Relaxed structures: KNaGe2As2

Films of KNaGe2As2 with (11-20) faces were cut to different thicknesses. Each has the bulk's composition, and bare surfaces. The in-plane lattice was held at the bulk's, and all atoms relaxed.

KNaGe2As2 (P3m1), relaxed in PBEsol (GPAW):
{"group": "P3m1", "cell": {"a": 3.817, "c": 11.878}, "sites": [["As", "1a", 0, 0, 0.3218], ["As", "1b", "1/3", "2/3", 0.7949], ["Ge", "1c", "2/3", "1/3", 0.2181], ["Ge", "1c", "2/3", "1/3", 0.6913], ["K", "1a", 0, 0, 0.0002], ["Na", "1b", "1/3", "2/3", 0.5014]]}

KNaGe2As2 (P3m1), relaxed in r2SCAN (VASP):
{"group": "P3m1", "cell": {"a": 3.839, "c": 11.872}, "sites": [["As", "1a", 0, 0, 0.323], ["As", "1b", "1/3", "2/3", 0.7926], ["Ge", "1c", "2/3", "1/3", 0.2206], ["Ge", "1c", "2/3", "1/3", 0.6903], ["K", "1a", 0, 0, 0.0003], ["Na", "1b", "1/3", "2/3", 0.5008]]}

The (11-20) surface of KNaGe2As2 (P3m1), 3.8 Å film, relaxed in HSE06 (VASP):
12
Lattice="12.0417 0 0 0 6.6213 0 0 0 14.9088" pbc="T T F"
K 0.084 3.413 5.881
As 2.15 1.025 6.635
As 8.162 3.304 6.552
Na 6.096 1.16 6.683
Ge 9.635 5.006 7.4
Ge 3.643 5.957 7.38
Ge 9.635 1.695 7.509
Ge 3.643 2.646 7.528
Na 6.096 4.471 8.226
As 2.15 4.335 8.273
As 8.162 6.615 8.357
K 0.084 0.102 9.028

The (11-20) surface of KNaGe2As2 (P3m1), 3.8 Å film, relaxed in PBEsol (GPAW):
12
Lattice="11.878 0 0 0 6.6115 0 0 0 14.9088" pbc="T T F"
K 0.076 3.412 5.863
As 8.062 3.301 6.523
As 2.065 1.026 6.653
Na 6.021 1.145 6.684
Ge 9.552 5.001 7.402
Ge 3.589 5.95 7.379
Ge 9.552 1.695 7.506
Ge 3.589 2.645 7.529
Na 6.021 4.451 8.225
As 2.065 4.332 8.255
As 8.062 6.606 8.386
K 0.076 0.106 9.046

The (11-20) surface of KNaGe2As2 (P3m1), 3.8 Å film, relaxed in r2SCAN (VASP):
12
Lattice="11.8745 0 0 0 6.6476 0 0 0 14.9088" pbc="T T F"
K 0.069 3.408 5.827
As 8.05 3.313 6.563
As 2.096 1.032 6.682
Na 6.013 1.166 6.66
Ge 9.528 5.048 7.366
Ge 3.602 5.976 7.363
Ge 9.528 1.724 7.543
Ge 3.602 2.652 7.545
As 2.096 4.356 8.227
Na 6.013 4.489 8.249
As 8.05 6.637 8.346
K 0.069 0.085 9.082

The (11-20) surface of KNaGe2As2 (P3m1), 5.7 Å film, relaxed in HSE06 (VASP):
18
Lattice="12.0417 0 0 0 6.6213 0 0 0 16.8175" pbc="T T F"
K 11.694 2.568 5.847
Na 5.546 1.811 6.267
As 8.906 4.648 6.361
As 3.182 6.406 6.353
Ge 9.533 0.285 7.092
Ge 3.86 4.154 7.087
Ge 3.01 0.88 8.409
As 7.624 1.351 8.409
As 1.961 3.074 8.409
Ge 8.764 3.522 8.409
Na 6.351 5.362 8.409
K 0.245 5.659 8.409
Ge 9.533 0.285 9.726
Ge 3.86 4.154 9.731
As 8.906 4.648 10.456
As 3.182 6.406 10.464
Na 5.546 1.811 10.551
K 11.694 2.568 10.97

The (11-20) surface of KNaGe2As2 (P3m1), 5.7 Å film, relaxed in PBEsol (GPAW):
18
Lattice="11.878 0 0 0 6.6115 0 0 0 16.8175" pbc="T T F"
K 11.553 2.582 5.887
Na 5.464 1.783 6.269
As 3.121 6.385 6.341
As 8.819 4.659 6.35
Ge 9.398 0.318 7.082
Ge 3.774 4.125 7.077
Ge 2.991 0.891 8.409
As 7.479 1.352 8.409
As 1.868 3.072 8.409
Ge 8.722 3.502 8.409
Na 6.287 5.3 8.409
K 0.249 5.684 8.409
Ge 9.398 0.318 9.735
Ge 3.774 4.125 9.741
Na 5.464 1.783 10.548
As 8.819 4.659 10.467
As 3.121 6.385 10.477
K 11.553 2.582 10.931

The (11-20) surface of KNaGe2As2 (P3m1), 5.7 Å film, relaxed in r2SCAN (VASP):
18
Lattice="11.8745 0 0 0 6.6476 0 0 0 16.8175" pbc="T T F"
K 11.584 2.569 5.84
Na 5.447 1.798 6.251
As 8.801 4.69 6.364
As 3.111 6.42 6.355
Ge 9.387 0.314 7.086
Ge 3.806 4.17 7.085
Ge 2.952 0.875 8.409
As 7.484 1.381 8.409
As 1.917 3.077 8.409
Ge 8.68 3.544 8.409
Na 6.301 5.375 8.409
K 0.213 5.656 8.409
Ge 9.387 0.314 9.731
Ge 3.806 4.17 9.732
As 8.801 4.69 10.453
As 3.111 6.42 10.463
Na 5.447 1.798 10.566
K 11.584 2.569 10.977

The (11-20) surface of KNaGe2As2 (P3m1), 7.6 Å film, relaxed in HSE06 (VASP):
24
Lattice="12.0417 0 0 0 6.6213 0 0 0 18.7263" pbc="T T F"
K 11.99 3.14 5.808
Na 6.128 1.26 6.064
Ge 8.344 5.611 6.193
As 8.489 3.244 6.273
As 3.213 1.049 6.703
Ge 4.058 5.561 7.651
K 0.001 0.172 8.098
As 1.881 4.333 8.151
Ge 9.556 2.343 8.322
As 8.455 0.059 8.385
Na 6.392 4.015 8.37
Ge 3.076 2.319 8.745
Ge 3.076 5.63 9.981
As 8.455 3.369 10.342
Na 6.392 0.705 10.356
Ge 9.556 5.654 10.404
As 1.881 1.022 10.575
K 0.001 3.483 10.628
Ge 4.058 2.25 11.075
As 3.213 4.36 12.024
Ge 8.344 2.3 12.533
As 8.489 6.555 12.453
Na 6.128 4.57 12.662
K 11.99 6.451 12.918

The (11-20) surface of KNaGe2As2 (P3m1), 7.6 Å film, relaxed in PBEsol (GPAW):
24
Lattice="11.878 0 0 0 6.6115 0 0 0 18.7263" pbc="T T F"
K 11.85 3.114 5.807
Na 6.067 1.212 6.119
As 8.408 3.233 6.248
Ge 8.291 5.626 6.177
As 3.14 1.063 6.688
Ge 3.976 5.542 7.612
K 11.848 0.168 8.072
As 1.791 4.323 8.168
Ge 9.44 2.355 8.325
Na 6.318 4.03 8.328
As 8.325 0.071 8.389
Ge 3.034 2.321 8.754
Ge 3.034 5.627 9.972
As 8.325 3.376 10.338
Na 6.318 0.724 10.399
Ge 9.44 5.661 10.402
As 1.791 1.018 10.558
K 11.848 3.473 10.654
Ge 3.976 2.236 11.115
As 3.14 4.368 12.038
Ge 8.291 2.32 12.549
As 8.408 6.539 12.479
Na 6.067 4.518 12.608
K 11.85 6.42 12.919

The (11-20) surface of KNaGe2As2 (P3m1), 7.6 Å film, relaxed in r2SCAN (VASP):
24
Lattice="11.8745 0 0 0 6.6476 0 0 0 18.7263" pbc="T T F"
K 0.022 3.088 5.759
Na 6.104 1.173 6.141
Ge 8.368 5.647 6.154
As 8.414 3.276 6.254
As 3.159 1.087 6.7
Ge 3.973 5.609 7.641
K 11.805 0.166 8.053
As 1.794 4.362 8.173
Ge 9.369 2.354 8.341
Na 6.31 4.069 8.308
As 8.265 0.058 8.363
Ge 3.006 2.349 8.749
Ge 3.006 5.673 9.977
Na 6.31 0.745 10.419
As 8.265 3.382 10.363
Ge 9.369 5.678 10.385
As 1.794 1.039 10.554
K 11.805 3.489 10.674
Ge 3.973 2.285 11.085
As 3.159 4.411 12.026
As 8.414 6.6 12.473
Ge 8.368 2.324 12.572
Na 6.104 4.496 12.585
K 0.022 6.412 12.967
